Relaxed structures: HfNbSe2Te2

In HfNbSe2Te2, a fraction x of the Se atoms was replaced by S. Every composition used one cell of 12 atoms with 4 of these sites, and the atoms and the lattice relaxed.

Hf2Nb2Se3STe4 (P1), relaxed in rVV10:
12
Lattice="0.0034 -7.4618 0.0008 4.4013 1.8628 5.7555 -3.0435 -3.7302 5.7307" pbc="T T T"
Te 1.125 -5.595 1.897
Te 1.128 -1.865 1.896
Nb -1.536 -9.284 2.939
Nb -1.546 -5.639 2.919
S -0.735 -7.457 4.457
Se -0.573 -3.732 4.533
Hf -2.961 -7.461 5.64
Hf -2.977 -3.731 5.661
Te 1.748 -5.607 6.795
Te 1.771 -1.862 6.828
Se 0.44 -7.467 9.789
Se 0.437 -3.73 9.788

HfNbSeSTe2 (P1), relaxed in rVV10:
12
Lattice="0.0068 -7.4263 0.0019 4.3881 1.8511 5.6883 -3.0639 -3.7119 5.6878" pbc="T T T"
Te 1.106 -5.577 1.893
Te 1.114 -1.845 1.905
Nb -1.562 -5.528 2.926
S -0.756 -3.699 4.433
Se -0.589 -7.433 4.514
Hf -3.008 -7.404 5.604
Te 1.734 -5.565 6.73
Te 1.712 -1.877 6.698
Nb 2.816 -0.043 8.567
Se 0.399 -7.427 9.672
S 0.565 -3.726 9.753
Hf 1.384 -1.884 11.258

Hf2Nb2SeS3Te4 (P1), relaxed in rVV10:
12
Lattice="0.0029 -7.3954 0.001 4.3868 1.8464 5.6232 -3.0836 -3.6974 5.6371" pbc="T T T"
Te 1.114 -5.556 1.906
Te 1.127 -1.837 1.919
Nb -1.564 -9.243 2.884
Nb -1.568 -5.547 2.908
S -0.753 -7.402 4.405
S -0.756 -3.69 4.401
Hf -2.995 -7.373 5.547
Hf -3.005 -3.72 5.531
Te 1.722 -5.546 6.622
Te 1.725 -1.855 6.623
Se 0.384 -7.394 9.568
S 0.548 -3.705 9.646

HfNbS2Te2 (Cm), relaxed in r2SCAN+D3(BJ):
{"group": "Cm", "cell": {"a": 14.0, "b": 3.639, "c": 6.319, "beta": 112.13}, "sites": [["Hf", "2a", 0.4997, 0.5, 0.02], ["Nb", "2a", 0.0002, 0.5, 0.4881], ["S", "2a", 0.1098, 0, 0.434], ["S", "2a", 0.3894, 0, 0.0716], ["Te", "2a", 0.1435, 0.5, 0.9423], ["Te", "2a", 0.3575, 0.5, 0.544]]}

HfNbS2Te2 (started in Cm), relaxed in rVV10:
12
Lattice="-0.0002 -7.3593 -0.0003 4.3669 1.8402 5.5224 -3.1243 -3.6795 5.5764" pbc="T T T"
Te 1.098 -5.52 1.917
Te 1.098 -1.84 1.917
Nb -1.603 -9.199 2.859
Nb -1.603 -5.519 2.859
S -0.792 -7.359 4.373
S -0.792 -3.68 4.373
Te 1.672 -5.519 6.478
Te 1.672 -1.839 6.478
S 0.484 -7.359 9.475
S 0.484 -3.679 9.475
Hf 1.306 -5.519 10.982
Hf 1.306 -1.839 10.982
